Monoclinic Mo4Pd7Pt from first principles

Mo4Pd7Pt was derived from MoPt2 (Immm) by replacing 87.5% of the Pt by Pd in an ordered pattern.

How was it computed?
Structure relaxed by r2SCAN in the program VASP. Relaxed separately: PBEsol (GPAW) and the machine-learned potential SevenNet-0.

Computing times, on virtual CPUs of a shared Intel Xeon server
Method | k-points | One run
r2SCAN (VASP) | 7×5×5 | not given
r2SCAN (GPAW) | 7×5×5 | 5.4 min on 8 CPUs
PBEsol (GPAW) | 7×5×5 | 2.4 min on 8 CPUs
rMS-RPBEl (VASP) | 7×5×5 | not given
SevenNet-0 | n/a | under 1 s on 1 CPU
One run is the wall time to compute the 12-atom cell from scratch, at fixed geometry with those k-points, plus any analysis of its bands, orbitals and charges, which differs between methods.

The density of states is a broadened average over interpolated bands, and can be 20% or more from the value at the Fermi level itself.

Where are the atoms?
The crystal is monoclinic (C2). Its primitive cell in extended XYZ format, in Å:
12
Lattice="-2.7504 3.9468 0 4.1256 1.9734 -4.1169 -4.1256 -1.9734 -4.1169" pbc="T T T"
Mo 0 0 -8.226
Mo 1.383 1.983 -4.103
Mo -1.375 1.973 -4.141
Mo -4.134 1.963 -4.103
Pd -1.375 1.973 -1.377
Pd 0 3.959 -5.472
Pd 0 0 -5.471
Pd -2.751 -0.013 -5.472
Pd 0 0 -2.76
Pd -2.745 0.007 -2.753
Pd -0.006 3.94 -2.753
Pt -1.375 1.973 -6.886

What is known of its stability?
At 0 K, SevenNet-0 finds it unstable, with imaginary vibration at the zone centre (down to 125i cm⁻¹). Its r2SCAN energy of mixing from MoPt2 and MoPd2 in the Immm structure is −8 meV/atom.

What does the calculation predict?
Method | Formation energy (eV/atom) | Volume per atom (Å³) | Density of states within 0.4 eV of E_F (states/eV per atom)
r2SCAN | −0.134 | 14.90 | 0.63
PBEsol | −0.179 | 14.58 | 0.65
SevenNet-0 | −0.180 | 15.25 | n/a

It has no band gap in r2SCAN, and the states at the Fermi level are mainly Mo d and Pd d.